Relaxed structures from a DFT study of Nb on Si's site in SiC (F-43m)

They can include metastable forms and reference structures, such as a clean host or a free molecule. Learned potentials proposed many of the starting structures, and made any amorphous part.

A periodic cell (C36NbSi35, charge +1), relaxed in r2SCAN:
72
Lattice="0 -4.3567 8.7134 8.7134 0 4.3567 -4.3567 8.7134 0" pbc="T T T"
C -1.088 3.269 1.089
C 1.172 1.166 1.167
Si 2.214 -0.011 2.211
Si -0.008 2.211 2.208
Si -2.177 4.355 2.187
Si 2.178 4.356 2.178
Si 0.002 6.527 2.178
C 1.093 -1.089 3.271
C -1.091 1.094 3.264
C 3.284 1.093 3.284
C 1.093 3.28 3.281
C -1.088 5.444 3.268
C 3.264 5.445 3.268
C 1.087 7.622 3.269
Si 2.149 6.506 4.347
Si 0.004 0.011 4.35
Si 4.362 0.001 4.366
Si -2.18 2.181 4.356
Si 2.182 2.184 4.362
Si 6.502 2.213 4.37
Si 0.001 4.357 4.357
Si 4.349 4.364 4.361
Si -2.17 6.535 4.358
C 3.27 -1.089 5.447
C 1.092 1.09 5.442
C -1.081 3.259 5.43
C 3.268 3.272 5.448
C -3.269 5.445 5.442
C 5.445 1.092 5.451
C 1.079 5.439 5.453
C 5.448 5.442 5.451
C 3.198 7.55 5.521
Si 4.356 -2.177 6.534
Si 0.013 -2.144 6.5
Si 2.184 0.006 6.529
Si 0.005 2.176 6.531
Si 4.351 2.184 6.54
Si -2.153 4.365 6.504
Si 2.177 4.354 6.538
Si 6.508 0.013 6.564
Si 4.371 6.504 6.57
C 1.095 -1.09 7.619
C 5.429 -1.095 7.631
C -1.074 1.074 7.62
C 3.267 1.089 7.624
C -3.194 3.191 7.555
C 1.087 3.265 7.622
C 5.445 3.265 7.626
C -1.093 5.444 7.618
C 3.264 5.431 7.641
Nb 0.001 -4.35 8.713
Si 6.53 -2.178 8.712
Si 2.212 -2.148 8.7
Si 0.009 -0.005 8.713
Si 4.353 0.002 8.711
Si -2.146 2.144 8.727
Si 2.173 2.174 8.708
Si 4.357 4.347 8.718
Si -0.005 4.353 8.703
C 5.428 -3.266 9.789
C 3.28 -1.075 9.805
C 7.621 -1.073 9.784
C 1.091 1.085 9.802
C 5.448 1.082 9.79
C -1.086 3.264 9.803
C 3.264 3.261 9.804
Si 4.356 -2.173 10.893
Si 6.535 0.004 10.889
Si 4.344 2.146 10.864
Si 2.145 4.344 10.86
C 7.546 -3.189 11.901
C 5.433 -1.071 11.98

A periodic cell (C36NbSi35, charge -1), relaxed in r2SCAN:
72
Lattice="0 -4.3567 8.7134 8.7134 0 4.3567 -4.3567 8.7134 0" pbc="T T T"
C -1.094 3.264 1.09
C 1.211 1.218 1.217
Si 2.215 -0.004 2.225
Si -0.002 2.219 2.215
Si -2.186 4.354 2.188
Si 2.18 4.363 2.185
Si -0.006 6.53 2.182
C 1.09 -1.09 3.267
C -1.091 1.093 3.256
C 3.289 1.097 3.293
C 1.094 3.293 3.286
C -1.096 5.444 3.268
C 3.259 5.454 3.273
C 1.072 7.619 3.268
Si -0.005 0.006 4.345
Si 4.363 0.001 4.369
Si 2.182 2.191 4.36
Si 6.506 2.186 4.353
Si -0.001 4.362 4.356
Si 4.347 4.368 4.357
Si -2.184 6.536 4.354
Si 2.151 6.538 4.362
C 3.264 -1.091 5.447
C 1.09 1.09 5.434
C -1.077 3.259 5.421
C -3.273 5.444 5.441
C 5.435 1.096 5.455
C 3.265 3.276 5.452
C 1.075 5.436 5.452
C 5.443 5.444 5.454
C 3.17 7.577 5.5
Si -0.008 -2.173 6.529
Si 4.356 -2.176 6.537
Si 2.174 0.005 6.532
Si 6.509 0.002 6.54
Si 0.002 2.171 6.53
Si 4.349 2.185 6.542
Si -2.155 4.364 6.498
Si 2.171 4.356 6.543
Si 4.347 6.526 6.552
C -3.144 3.134 7.504
C 1.092 -1.09 7.617
C 5.43 -1.092 7.633
C -1.067 1.062 7.618
C 3.26 1.09 7.623
C 1.079 3.26 7.623
C 5.441 3.265 7.63
C -1.096 5.444 7.62
C 3.261 5.43 7.639
Si 6.527 -2.18 8.709
Si 2.204 -2.141 8.7
Si 0.006 -0.012 8.71
Si 4.356 0.002 8.704
Si -2.146 2.129 8.716
Si 2.168 2.174 8.71
Si 6.535 2.176 8.705
Nb -4.194 4.357 8.708
Si -0.008 4.358 8.7
Si 4.347 4.351 8.719
C 5.428 -3.268 9.785
C 3.283 -1.066 9.806
C 7.624 -1.079 9.783
C 1.084 1.084 9.805
C 5.45 1.073 9.779
C -1.092 3.263 9.8
C 3.256 3.261 9.81
Si 4.362 -2.171 10.897
Si 6.538 -0.002 10.887
Si 4.35 2.14 10.859
Si 2.145 4.359 10.893
C 7.524 -3.217 11.925
C 5.438 -1.065 11.981

A periodic cell (C36NbSi35, charge -1, atomic moments summing to 1 μB), relaxed in r2SCAN:
72
Lattice="0 -4.3567 8.7134 8.7134 0 4.3567 -4.3567 8.7134 0" pbc="T T T"
C -1.093 3.271 1.091
C 1.195 1.2 1.19
Si 2.205 0.011 2.208
Si 0.012 2.21 2.19
Si -2.181 4.359 2.183
Si 2.181 4.36 2.18
Si -0.002 6.536 2.18
C 1.094 -1.087 3.27
C -1.086 1.098 3.255
C 3.295 1.096 3.295
C 1.098 3.287 3.281
C -1.091 5.447 3.269
C 3.259 5.459 3.274
C 1.079 7.622 3.268
Si 0 0.01 4.345
Si -2.174 2.179 4.349
Si 6.517 2.202 4.349
Si 4.371 0.005 4.372
Si 2.186 2.189 4.36
Si 0.005 4.353 4.352
Si 4.346 4.375 4.36
Si -2.178 6.541 4.36
Si 2.138 6.525 4.368
C 3.271 -1.088 5.447
C 1.095 1.09 5.437
C -1.069 3.258 5.415
C -3.27 5.447 5.446
C 5.446 1.102 5.456
C 3.268 3.278 5.452
C 1.069 5.425 5.454
C 5.442 5.454 5.453
C 3.144 7.535 5.548
Si -0.012 -2.159 6.526
Si 4.356 -2.176 6.537
Si 2.179 0.002 6.53
Si 0.005 2.174 6.526
Si 4.353 2.189 6.539
Si -2.145 4.354 6.491
Si 2.172 4.353 6.543
Si 6.503 0.002 6.557
Si 4.348 6.522 6.569
C -3.131 3.142 7.487
C 1.097 -1.091 7.617
C 5.422 -1.093 7.637
C -1.063 1.061 7.618
C 3.263 1.093 7.622
C 1.079 3.262 7.625
C 5.444 3.27 7.63
C -1.101 5.447 7.617
C 3.263 5.424 7.649
Si 6.526 -2.177 8.714
Si 2.195 -2.147 8.719
Si 0.012 -0.016 8.714
Si 4.353 -0.001 8.709
Si -2.139 2.141 8.712
Si 2.171 2.178 8.714
Nb -4.291 4.273 8.707
Si 4.352 4.348 8.729
Si -0.015 4.358 8.704
C 5.42 -3.266 9.782
C 3.285 -1.067 9.806
C 7.622 -1.074 9.778
C 1.087 1.085 9.804
C 5.451 1.073 9.774
C -1.091 3.263 9.804
C 3.259 3.259 9.812
Si 4.36 -2.166 10.895
Si 6.536 0 10.884
Si 4.358 2.144 10.855
Si 2.148 4.366 10.882
C 7.526 -3.182 11.911
C 5.429 -1.057 11.982

A periodic cell (C36NbSi35, charge -3), relaxed in r2SCAN:
72
Lattice="0 -4.3567 8.7134 8.7134 0 4.3567 -4.3567 8.7134 0" pbc="T T T"
C -1.088 3.285 1.098
C 1.182 1.21 1.164
Si 2.189 0.015 2.187
Si 0.019 2.217 2.18
Si -2.176 4.366 2.191
Si 0.005 6.549 2.187
C 1.104 -1.079 3.283
C -1.078 1.105 3.259
C 3.287 1.097 3.292
C 1.103 3.288 3.285
C -1.086 5.455 3.277
C 3.265 5.458 3.277
C 1.076 7.632 3.276
Si 0.008 0.014 4.355
Si 4.368 0.012 4.376
Si -2.169 2.187 4.355
Si 2.187 2.195 4.363
Si 6.53 2.211 4.357
Si 0.01 4.355 4.357
Si 4.352 4.377 4.365
Si 2.139 6.537 4.364
Si -2.175 6.551 4.371
Nb 4.431 8.556 4.355
C 1.098 1.098 5.445
C -1.067 3.266 5.422
C 3.278 -1.082 5.458
C 5.447 1.11 5.457
C 3.271 3.283 5.457
C 1.075 5.431 5.452
C -3.267 5.454 5.456
C 5.447 5.452 5.459
C 3.128 7.53 5.554
Si 4.366 -2.17 6.542
Si 2.181 0.01 6.537
Si 0.008 2.183 6.535
Si 4.36 2.198 6.543
Si -2.14 4.366 6.506
Si 2.176 4.361 6.544
Si -0.005 -2.155 6.552
Si 6.504 0.013 6.556
Si 4.368 6.541 6.568
C -3.105 3.128 7.486
C 1.104 -1.078 7.623
C 5.432 -1.086 7.643
C -1.062 1.068 7.628
C 3.27 1.1 7.629
C 1.087 3.269 7.627
C 5.449 3.276 7.638
C 3.272 5.437 7.646
C -1.087 5.453 7.626
Si 6.534 -2.17 8.72
Si 2.188 -2.146 8.72
Si 0.02 -0.005 8.722
Si 4.361 0.005 8.715
Si -2.13 2.155 8.733
Si 2.174 2.186 8.717
Si 0.003 4.367 8.712
Si 4.358 4.36 8.731
C 5.44 -3.261 9.794
C 3.292 -1.066 9.807
C 7.628 -1.075 9.787
C 1.095 1.093 9.813
C 5.456 1.08 9.781
C -1.069 3.273 9.81
C 3.262 3.269 9.813
Si 4.363 -2.163 10.898
Si 2.186 0.003 10.894
Si 6.54 0.003 10.894
Si 4.358 2.154 10.858
Si 2.169 4.374 10.912
C 7.543 -3.168 11.946
C 5.431 -1.055 11.985

A periodic cell (C36NbSi35, charge -3, atomic moments summing to 1.1 μB), relaxed in r2SCAN:
72
Lattice="0 -4.3567 8.7134 8.7134 0 4.3567 -4.3567 8.7134 0" pbc="T T T"
C -1.089 3.271 1.098
C 1.186 1.19 1.183
Si 2.195 0.02 2.197
Si 0.02 2.192 2.189
Si -2.179 4.362 2.187
Si 2.184 4.364 2.184
Si -0.003 6.536 2.186
C 1.1 -1.087 3.272
C -1.085 1.098 3.259
C 3.292 1.096 3.292
C 1.099 3.29 3.28
C -1.092 5.446 3.271
C 3.258 5.457 3.275
C 1.072 7.624 3.274
Si 0.001 0.013 4.34
Si -2.17 2.175 4.349
Si 4.364 0.01 4.375
Si 2.185 2.188 4.356
Si 6.513 2.21 4.356
Si 0.002 4.357 4.351
Si 4.343 4.38 4.364
Si -2.178 6.537 4.361
Si 2.145 6.531 4.371
C 1.095 1.089 5.436
C -1.07 3.257 5.414
C 3.269 -1.09 5.451
C 5.446 1.1 5.458
C 3.265 3.278 5.454
C -3.271 5.445 5.452
C 1.065 5.424 5.452
C 5.444 5.454 5.458
C 3.151 7.532 5.553
Si -0.01 -2.153 6.529
Si 2.179 0.008 6.535
Si 0.002 2.167 6.53
Si 4.352 2.185 6.541
Si -2.141 4.354 6.508
Si 2.17 4.357 6.544
Si -0.001 6.531 6.539
Si 6.522 0.001 6.551
Si 4.344 6.533 6.569
C -3.099 3.118 7.493
C 1.104 -1.092 7.62
C 5.422 -1.089 7.632
C -1.056 1.049 7.621
C 3.264 1.094 7.624
C 1.079 3.257 7.625
C 5.444 3.268 7.633
C -1.091 5.443 7.618
C 3.263 5.421 7.645
Si 2.193 -2.167 8.722
Si 6.524 -2.178 8.706
Si 0.017 -0.016 8.716
Si 4.354 0.004 8.707
Si -2.129 2.136 8.714
Si 2.171 2.175 8.715
Si -0.013 4.36 8.701
Si 4.351 4.352 8.728
C 5.421 -3.266 9.78
C 3.284 -1.064 9.803
C 7.622 -1.074 9.772
C 1.088 1.085 9.809
C 5.452 1.074 9.776
C -1.084 3.263 9.806
C 3.259 3.261 9.815
Si 4.354 -2.168 10.893
Si 6.538 0 10.888
Si 4.358 2.141 10.864
Si 2.145 4.369 10.891
C 7.496 -3.15 11.892
C 5.424 -1.053 11.983
Nb 4.391 4.286 12.982

A periodic cell (C36NbSi35, charge -2, atomic moments summing to 0.8 μB), relaxed in r2SCAN:
72
Lattice="0 -4.3567 8.7134 8.7134 0 4.3567 -4.3567 8.7134 0" pbc="T T T"
C -1.092 3.269 1.093
C 1.209 1.207 1.192
Si 2.204 0.01 2.212
Si 0.015 2.208 2.191
Si -2.183 4.357 2.186
Si 2.183 4.362 2.181
Si -0.004 6.536 2.181
C 1.094 -1.087 3.271
C -1.084 1.096 3.253
C 3.294 1.096 3.297
C 1.1 3.287 3.279
C -1.093 5.446 3.268
C 3.258 5.459 3.274
C 1.071 7.622 3.267
Si -0.001 0.007 4.347
Si -2.173 2.177 4.347
Si 0.005 4.354 4.348
Si 4.368 0.004 4.373
Si 2.185 2.19 4.358
Si 6.511 2.2 4.35
Si 4.346 4.376 4.359
Si -2.182 6.539 4.358
Si 2.137 6.533 4.364
C 3.269 -1.091 5.448
C 1.094 1.09 5.436
C -1.068 3.259 5.413
C -3.272 5.445 5.447
C 5.44 1.103 5.457
C 3.266 3.279 5.453
C 1.07 5.425 5.451
C 5.442 5.452 5.455
C 3.136 7.546 5.534
Si -0.012 -2.17 6.537
Si 4.357 -2.178 6.538
Si 2.176 0.002 6.533
Si 0.004 2.172 6.529
Si 4.351 2.188 6.542
Si -2.144 4.356 6.495
Si 2.17 4.356 6.544
Si 6.503 0.004 6.551
Si 4.347 6.533 6.559
C -3.117 3.132 7.485
C 1.097 -1.092 7.617
C 5.423 -1.092 7.636
C -1.061 1.057 7.618
C 3.261 1.093 7.624
C 1.08 3.26 7.624
C 5.443 3.268 7.632
C -1.097 5.446 7.618
C 3.263 5.429 7.644
Si 6.524 -2.177 8.711
Si 2.196 -2.147 8.715
Si 0.013 -0.017 8.712
Si 4.356 0.004 8.706
Si -2.137 2.135 8.712
Si 2.169 2.178 8.713
Nb -4.266 4.279 8.699
Si -0.012 4.359 8.701
Si 4.351 4.352 8.725
C 5.423 -3.266 9.782
C 3.288 -1.062 9.804
C 7.622 -1.079 9.783
C 1.085 1.084 9.805
C 5.452 1.076 9.775
C -1.089 3.264 9.803
C 3.26 3.261 9.813
Si 4.359 -2.167 10.896
Si 6.535 0 10.888
Si 4.36 2.146 10.861
Si 2.146 4.365 10.891
C 7.51 -3.19 11.92
C 5.428 -1.056 11.982

A periodic cell (C36NbSi35, charge -2, atomic moments summing to 1.3 μB), relaxed in r2SCAN:
72
Lattice="0 -4.3567 8.7134 8.7134 0 4.3567 -4.3567 8.7134 0" pbc="T T T"
C -1.088 3.273 1.098
C 1.173 1.186 1.18
Si 2.192 0.02 2.194
Si 0.019 2.194 2.189
Si -2.178 4.363 2.185
Si 2.181 4.363 2.183
Si -0.001 6.535 2.183
C 1.101 -1.087 3.274
C -1.086 1.1 3.259
C 3.292 1.096 3.29
C 1.098 3.291 3.283
C -1.091 5.448 3.272
C 3.258 5.457 3.276
C 1.079 7.625 3.274
Si 0.003 0.015 4.339
Si 4.367 0.01 4.374
Si -2.17 2.176 4.351
Si 2.185 2.188 4.357
Si 6.516 2.215 4.356
Si 0.003 4.356 4.355
Si 4.345 4.379 4.365
Si -2.176 6.538 4.364
Si 2.144 6.524 4.376
C 1.096 1.09 5.437
C -1.07 3.257 5.417
C 3.272 -1.088 5.45
C 5.452 1.099 5.457
C 3.267 3.278 5.454
C -3.27 5.446 5.452
C 1.064 5.424 5.456
C 5.444 5.454 5.458
C 3.16 7.524 5.563
Si 4.353 -2.182 6.538
Si -0.008 -2.144 6.52
Si 2.181 0.007 6.532
Si 0.003 2.167 6.527
Si 4.356 2.186 6.538
Si -2.143 4.351 6.506
Si 2.171 4.355 6.543
Si 6.524 -0.001 6.556
Si 4.348 6.527 6.575
C -3.111 3.123 7.494
C 1.104 -1.09 7.619
C 5.421 -1.092 7.632
C -1.058 1.051 7.621
C 3.266 1.095 7.623
C 1.079 3.258 7.626
C 5.446 3.27 7.632
C -1.096 5.443 7.618
C 3.263 5.417 7.649
Si 2.19 -2.166 8.726
Si 6.525 -2.178 8.708
Si 0.017 -0.016 8.718
Si 4.353 -0.001 8.709
Si -2.132 2.139 8.714
Si 2.172 2.175 8.717
Si 4.353 4.349 8.732
Si -0.015 4.358 8.705
C 5.418 -3.265 9.78
C 3.282 -1.066 9.803
C 7.623 -1.07 9.768
C 1.088 1.086 9.808
C 5.452 1.071 9.774
C -1.087 3.263 9.807
C 3.259 3.261 9.817
Si 4.354 -2.167 10.891
Si 6.538 -0.001 10.884
Si 4.359 2.137 10.859
Si 2.145 4.372 10.883
C 7.507 -3.139 11.884
C 5.422 -1.054 11.982
Nb 4.37 4.283 12.983

A periodic cell (C36NbSi35, atomic moments summing to 0.7 μB), relaxed in r2SCAN:
72
Lattice="0 -4.3567 8.7134 8.7134 0 4.3567 -4.3567 8.7134 0" pbc="T T T"
C -1.093 3.266 1.09
C 1.182 1.196 1.208
Si 2.215 0.002 2.22
Si 0.003 2.219 2.212
Si -2.183 4.353 2.185
Si 2.177 4.359 2.186
Si -0.003 6.528 2.183
C 1.094 -1.093 3.268
C -1.09 1.096 3.256
C 3.295 1.093 3.294
C 1.096 3.29 3.293
C -1.094 5.442 3.269
C 3.259 5.452 3.275
C 1.082 7.617 3.272
Si -0.001 0.01 4.341
Si 4.369 0.001 4.374
Si 2.185 2.185 4.363
Si 6.514 2.195 4.351
Si 0.001 4.359 4.359
Si 4.345 4.365 4.36
Si -2.18 6.534 4.358
Si 2.151 6.524 4.37
C 3.266 -1.091 5.446
C 1.092 1.087 5.438
C -1.075 3.256 5.418
C -3.271 5.443 5.445
C 5.448 1.096 5.456
C 3.266 3.273 5.455
C 1.07 5.436 5.459
C 5.444 5.444 5.452
C 3.172 7.546 5.553
Si -0.007 -2.151 6.51
Si 4.348 -2.178 6.539
Si 2.178 0.001 6.532
Si 0.002 2.17 6.527
Si 4.351 2.181 6.541
Si -2.153 4.351 6.494
Si 2.17 4.353 6.544
Si 6.501 -0.001 6.563
Si 4.352 6.501 6.575
C -3.165 3.147 7.503
C 1.094 -1.094 7.62
C 5.418 -1.098 7.638
C -1.069 1.062 7.618
C 3.26 1.089 7.625
C 1.075 3.26 7.625
C 5.442 3.264 7.63
C -1.11 5.443 7.618
C 3.258 5.418 7.653
Si 2.194 -2.153 8.717
Si 6.522 -2.179 8.713
Si 0.007 -0.015 8.713
Si 4.348 -0.004 8.711
Si -2.152 2.137 8.708
Si 2.167 2.174 8.711
Si 6.535 2.174 8.708
Nb -4.292 4.322 8.714
Si 4.35 4.342 8.728
Si -0.021 4.354 8.702
C 5.415 -3.269 9.781
C 3.274 -1.072 9.808
C 7.622 -1.071 9.773
C 1.084 1.083 9.805
C 5.446 1.07 9.777
C -1.098 3.257 9.803
C 3.252 3.257 9.812
Si 4.357 -2.17 10.894
Si 6.535 -0.002 10.882
Si 4.348 2.136 10.855
Si 2.139 4.36 10.876
C 7.536 -3.192 11.888
C 5.433 -1.068 11.981

A periodic cell (C72NbSi71, charge +1), relaxed in r2SCAN:
144
Lattice="-8.7134 -6.535 6.535 -8.7134 -6.535 -6.535 8.7134 -6.535 6.535" pbc="T T T"
Si -6.501 -6.544 -4.322
C -7.623 -7.626 -3.263
C -5.431 -5.444 -3.253
Si -8.711 -10.901 -2.167
Si -10.891 -8.713 -2.172
Si -6.531 -8.719 -2.17
Si -8.713 -6.535 -2.171
Si -4.349 -6.539 -2.17
C -11.98 -9.802 -1.09
C -7.623 -9.805 -1.085
C -3.281 -9.787 -1.091
C -9.8 -7.624 -1.088
C -5.449 -7.621 -1.087
C -3.265 -5.448 -1.088
Si -10.893 -10.893 -0.001
Si -6.534 -10.893 0.002
Si -2.212 -10.857 0.01
Si -8.714 -8.717 0.001
Si -4.363 -8.704 0.004
Si -6.538 -6.535 0
Si -2.175 -6.534 -0.001
Si -4.364 -4.365 -0.004
Si 0.001 -4.364 0
Si -2.213 -2.213 -0.01
Nb 0 -0.002 0
C -11.981 -11.983 1.088
C -7.624 -11.984 1.086
C -3.27 -11.978 1.092
C -9.803 -9.806 1.087
C -5.446 -9.801 1.09
C -1.09 -9.797 1.091
C -7.626 -7.625 1.088
C -3.264 -7.621 1.087
C 1.087 -7.623 1.09
C -5.45 -5.448 1.087
C -1.088 -5.446 1.09
C -3.283 -3.283 1.091
C 1.09 -3.272 1.092
C 1.168 -11.903 1.167
C -1.169 -1.167 1.168
Si -10.892 -13.072 2.176
Si -6.533 -13.068 2.176
Si -2.213 -13.059 2.214
Si -13.065 -10.893 2.177
Si -8.715 -10.903 2.168
Si -4.363 -10.885 2.184
Si -0.009 -10.855 2.213
Si -10.896 -8.72 2.17
Si -6.536 -8.714 2.173
Si -2.183 -8.704 2.184
Si 2.178 -8.707 2.178
Si -8.714 -6.536 2.171
Si -4.35 -6.531 2.169
Si 0 -6.534 2.181
Si -2.179 -4.362 2.179
Si 2.182 -4.365 2.185
Si 0.008 -2.213 2.215
C -11.98 -14.16 3.268
C -7.623 -14.157 3.263
C -3.281 -14.161 3.283
C -9.802 -11.985 3.265
C -5.446 -11.98 3.268
C -1.09 -11.978 3.272
C -11.98 -9.805 3.266
C -7.622 -9.819 3.252
C -3.267 -9.8 3.269
C 1.091 -9.786 3.282
C -9.804 -7.627 3.263
C -5.431 -7.626 3.252
C -1.091 -7.62 3.27
C 3.266 -7.624 3.267
C -3.268 -5.445 3.267
C 1.089 -5.448 3.271
C -1.091 -3.283 3.283
C 3.267 -3.269 3.27
Si -6.53 -15.24 4.35
Si -10.895 -10.901 4.35
Si -8.722 -8.75 4.321
Si 4.351 -8.719 4.349
Si -6.501 -6.525 4.32
Si -10.891 -15.242 4.356
Si -8.712 -13.071 4.354
Si -4.364 -13.066 4.366
Si -6.535 -10.898 4.356
Si -2.182 -10.886 4.365
Si 2.178 -10.89 4.362
Si -4.353 -8.713 4.357
Si -0.002 -8.702 4.366
Si -2.18 -6.533 4.359
Si 2.179 -6.535 4.358
Si 4.352 -4.358 4.358
Si -4.351 -4.349 4.351
C -7.623 -16.333 5.442
C -9.8 -14.158 5.445
C -5.449 -14.157 5.448
C -7.625 -11.982 5.446
C -3.264 -11.983 5.448
C 1.088 -11.98 5.446
C -9.804 -9.807 5.444
C -5.431 -9.818 5.445
C -1.09 -9.799 5.448
C 3.267 -9.802 5.445
C -7.545 -7.703 5.367
C -3.269 -7.623 5.447
C 1.089 -7.62 5.448
C 5.442 -7.627 5.443
C -5.443 -5.444 5.443
C -1.09 -5.449 5.45
C 3.269 -5.447 5.447
Si -6.501 -17.391 6.524
Si -8.713 -15.241 6.534
Si -4.349 -15.24 6.531
Si -6.537 -13.07 6.535
Si -2.175 -13.07 6.535
Si -4.35 -10.901 6.54
Si 0 -10.889 6.534
Si -6.501 -8.749 6.545
Si -2.18 -8.711 6.536
Si 2.179 -8.71 6.533
Si -4.352 -6.535 6.535
Si 0 -6.535 6.535
Si 4.353 -6.534 6.535
C -5.432 -16.323 7.626
C -3.265 -14.157 7.622
C -5.449 -11.983 7.623
C -1.087 -11.98 7.623
C -3.267 -9.803 7.625
C 1.09 -9.799 7.619
C -5.443 -7.626 7.626
C -1.089 -7.622 7.62
C 3.269 -7.623 7.622
Si -4.364 -13.074 8.705
Si -2.179 -10.892 8.707
Si 2.181 -10.885 8.704
Si -4.351 -8.72 8.72
Si 0.003 -8.704 8.703
Si 4.352 -8.712 8.713
C -3.282 -11.979 9.788
C 1.09 -11.979 9.797
C -1.091 -9.788 9.787
C 3.267 -9.801 9.8
Si -2.212 -13.08 10.857
Si 0.008 -10.857 10.856
C -1.167 -11.904 11.903

A periodic cell (C72NbSi71, atomic moments summing to 0.7 μB), relaxed in r2SCAN:
144
Lattice="-8.7134 -6.535 6.535 -8.7134 -6.535 -6.535 8.7134 -6.535 6.535" pbc="T T T"
C -9.89 -7.71 -5.341
Si -8.721 -8.744 -4.322
Si -6.505 -6.531 -4.317
C -7.624 -7.625 -3.26
C -9.805 -9.827 -3.239
C -5.425 -5.441 -3.24
Si -8.715 -10.904 -2.163
Si -10.894 -8.717 -2.167
Si -6.535 -8.716 -2.172
Si -8.715 -6.535 -2.172
Si -4.346 -6.534 -2.166
C -11.986 -9.806 -1.085
C -7.623 -9.807 -1.085
C -3.279 -9.786 -1.095
C -9.8 -7.626 -1.085
C -5.448 -7.621 -1.087
C -3.26 -5.446 -1.083
Si -10.896 -10.895 0.001
Si -6.532 -10.895 0
Si -2.197 -10.877 -0.007
Si -8.714 -8.718 0.001
Si -4.36 -8.707 -0.002
Si -0.002 -8.712 0.002
Si -6.538 -6.535 0
Si -2.171 -6.535 -0.001
Si -4.361 -4.363 0.002
Si -0.001 -4.358 -0.001
Si -2.199 -2.195 0.008
C -11.986 -11.982 1.09
C -7.621 -11.989 1.082
C -3.266 -11.982 1.089
C -9.804 -9.809 1.087
C -5.441 -9.806 1.085
C -1.09 -9.802 1.09
C -7.625 -7.627 1.088
C -3.26 -7.623 1.082
C 1.085 -7.623 1.093
C -5.449 -5.449 1.087
C -1.087 -5.445 1.092
C -3.281 -3.284 1.096
C 1.087 -3.267 1.089
C 1.179 -11.876 1.209
Si -4.359 -15.249 2.185
Si -10.894 -13.071 2.176
Si -6.532 -13.072 2.177
Si -2.208 -13.075 2.207
Si -13.065 -10.889 2.183
Si -8.713 -10.909 2.163
Si -4.355 -10.893 2.178
Si 0 -10.853 2.22
Si -10.894 -8.716 2.173
Si -6.533 -8.72 2.168
Si -2.178 -8.71 2.179
Si 2.178 -8.705 2.186
Si -8.714 -6.535 2.173
Si -4.347 -6.536 2.164
Si -0.001 -6.533 2.183
Si -2.179 -4.362 2.185
Si 2.176 -4.36 2.181
C -7.622 -9.832 3.238
C -5.425 -7.629 3.24
C -11.984 -14.157 3.265
C -7.623 -14.159 3.263
C -3.287 -14.164 3.296
C -9.803 -11.985 3.264
C -5.442 -11.985 3.267
C -1.092 -11.979 3.276
C -11.978 -9.801 3.27
C -3.264 -9.804 3.266
C 1.091 -9.774 3.298
C -9.805 -7.626 3.261
C -1.091 -7.621 3.272
C 3.269 -7.62 3.271
C -3.272 -5.449 3.269
C 1.088 -5.447 3.273
C 3.263 -3.266 3.267
Si -8.713 -8.753 4.313
Si -6.504 -6.537 4.316
Si -10.891 -15.243 4.35
Si -6.537 -15.246 4.357
Si -8.713 -13.072 4.353
Si -4.365 -13.073 4.371
Si -10.891 -10.896 4.355
Si -6.535 -10.901 4.35
Si -2.181 -10.89 4.364
Si 2.181 -10.884 4.367
Si -4.354 -8.717 4.351
Si -0.001 -8.697 4.373
Si 4.359 -8.711 4.357
Si -2.183 -6.535 4.36
Si 2.18 -6.532 4.36
Si -4.359 -4.356 4.357
Si 4.355 -4.356 4.352
C -7.533 -7.728 5.324
C -7.627 -16.337 5.447
C -9.8 -14.159 5.444
C -7.627 -11.982 5.444
C 1.088 -11.978 5.448
C -9.802 -9.803 5.445
C -5.431 -9.822 5.44
C -1.091 -9.797 5.449
C -3.274 -7.624 5.445
C 5.447 -7.623 5.448
C -5.452 -5.448 5.448
C 3.272 -5.446 5.446
C -5.454 -14.16 5.453
C -3.265 -11.985 5.45
C 3.272 -9.798 5.45
C 1.091 -7.616 5.454
C -1.092 -5.453 5.454
Si -6.514 -17.398 6.543
Si -4.351 -15.241 6.537
Si -6.542 -13.071 6.537
Si -2.176 -13.071 6.536
Si -4.352 -10.901 6.535
Si -0.001 -10.888 6.535
Si -6.513 -8.741 6.527
Si -2.183 -8.71 6.535
Si 2.181 -8.709 6.537
Nb -8.672 -6.537 6.536
Si -4.36 -6.535 6.535
Si 0 -6.535 6.536
Si 4.359 -6.535 6.536
C -5.431 -16.318 7.632
C -3.265 -14.156 7.623
C -5.455 -11.981 7.62
C -1.088 -11.979 7.622
C -3.274 -9.799 7.621
C 1.09 -9.798 7.62
C -5.453 -7.622 7.622
C -1.092 -7.618 7.617
C 3.272 -7.624 7.625
Si -4.365 -13.069 8.703
Si -2.182 -10.888 8.704
Si 2.178 -10.889 8.707
Si -4.36 -8.713 8.714
Si -0.001 -8.701 8.699
C -3.286 -11.977 9.777
C 1.089 -11.979 9.795
C -1.092 -9.778 9.775
C 3.263 -9.804 9.805
Si -2.206 -13.066 10.866
Si -0.007 -10.862 10.86
C -1.172 -11.896 11.879
